Relaxed structures: Ba2SnO4

The outermost plane of Ba on both faces of a (001) film of Ba2SnO4 was replaced by Sr or Pb. The film has 14 atoms in its cell. They relaxed, at the in-plane lattice that an earlier step gave it.

A (001) film of Ba2SnO4, about 13 Å thick, relaxed in LDA (GPAW) (doubtful):
14
Lattice="4.1029 0 0 0 4.1029 0 0 0 23.7065" pbc="T T F"
O 2.051 2.051 6.543
Ba 0 0 6.663
O 2.051 0 8.568
O 0 2.051 8.568
Sn 2.051 2.051 8.564
Ba 0 0 10.494
O 2.051 2.051 10.619
O 0 0 13.088
Ba 2.051 2.051 13.213
Sn 0 0 15.142
O 2.051 0 15.138
O 0 2.051 15.138
Ba 2.051 2.051 17.044
O 0 0 17.164

A (001) film of Ba2SnO4, about 13 Å thick, with Sr for the outermost Ba, relaxed in LDA (GPAW) (doubtful):
14
Lattice="4.1029 0 0 0 4.1029 0 0 0 23.6209" pbc="T T F"
O 2.051 2.051 6.52
Sr 0 0 6.796
O 2.051 0 8.514
O 0 2.051 8.514
Sn 2.051 2.051 8.515
Ba 0 0 10.456
O 2.051 2.051 10.577
O 0 0 13.044
Ba 2.051 2.051 13.165
Sn 0 0 15.106
O 2.051 0 15.107
O 0 2.051 15.107
Sr 2.051 2.051 16.825
O 0 0 17.1

A (001) film of Ba2SnO4, about 13 Å thick, with Pb for the outermost Ba, relaxed in LDA (GPAW) (doubtful):
14
Lattice="4.1029 0 0 0 4.1029 0 0 0 23.6209" pbc="T T F"
O 2.051 2.051 6.546
Pb 0 0 6.742
O 2.051 0 8.532
O 0 2.051 8.532
Sn 2.051 2.051 8.518
Ba 0 0 10.455
O 2.051 2.051 10.579
O 0 0 13.042
Ba 2.051 2.051 13.166
Sn 0 0 15.103
O 2.051 0 15.089
O 0 2.051 15.089
Pb 2.051 2.051 16.878
O 0 0 17.074
